Na2RbS3 (Amm2)

This crystal was derived from Na2LiS3 (Amm2; itself made from NaS by substitution) by replacing Li by Rb.

The geometry is from PBE (VASP, 520 eV cutoff) under symmetry constraints. Single-point runs followed with the hybrid HSE06@PBE (GPAW). Values from the machine-learned potential PET-MAD-S 1.6 follow a separate relaxation.

Computing times, on virtual CPUs of a shared server
Method | k-points | One run
PBE (VASP) | 5×4×4 | not given
HSE06@PBE (GPAW) | 3×2×2 | 5.3 min on 2 CPUs
PET-MAD-S 1.6 | n/a | under 1 s on 1 CPU
One run is the wall time to compute the 12-atom cell from scratch, at fixed geometry with those k-points, plus any analysis of its bands, orbitals and charges, which differs between methods.

A machine-learned potential finds that this structure, once disturbed, distorts and gains at least 7 meV per atom. The HSE06@PBE k-mesh misses a band edge, which was reached by a step of 0.49 eV along the PBE bands. The formation energy's elemental references include the S8 molecule.

The crystal is orthorhombic (Amm2). Its primitive cell in extended XYZ format, in Å:
12
Lattice="5.7785 0 0 0 6.9745 4.1211 0 -6.9745 4.1211" pbc="T T T"
Rb 2.889 2.504 1.513
Rb 2.889 -2.504 1.513
Na 0 0 2.677
Na 0 -2.13 6.924
Na 0 2.13 6.924
Na 2.889 0 5.303
S 3.967 0 8.019
S 1.811 0 8.019
S 4.71 -2.187 4.2
S 1.068 -2.187 4.2
S 1.068 2.187 4.2
S 4.71 2.187 4.2

Property | Method and value
Band gap (eV) | PBE gives 1.18, HSE06@PBE gives 2.22
Formation energy (eV/atom) | PBE gives −0.820, PET-MAD-S 1.6 gives −1.020
Volume per atom (Å³) | PBE gives 27.68, PET-MAD-S 1.6 gives 26.82
Harmonic-mean electron mass (m_e) | PBE gives 0.546
Harmonic-mean hole mass (m_e) | PBE gives 1.95

In PBE the gap is indirect; the valence edge is mainly S p; the conduction edge is mainly S p and S s.

At 0 K, PET-MAD-S 1.6 finds it unstable against strain.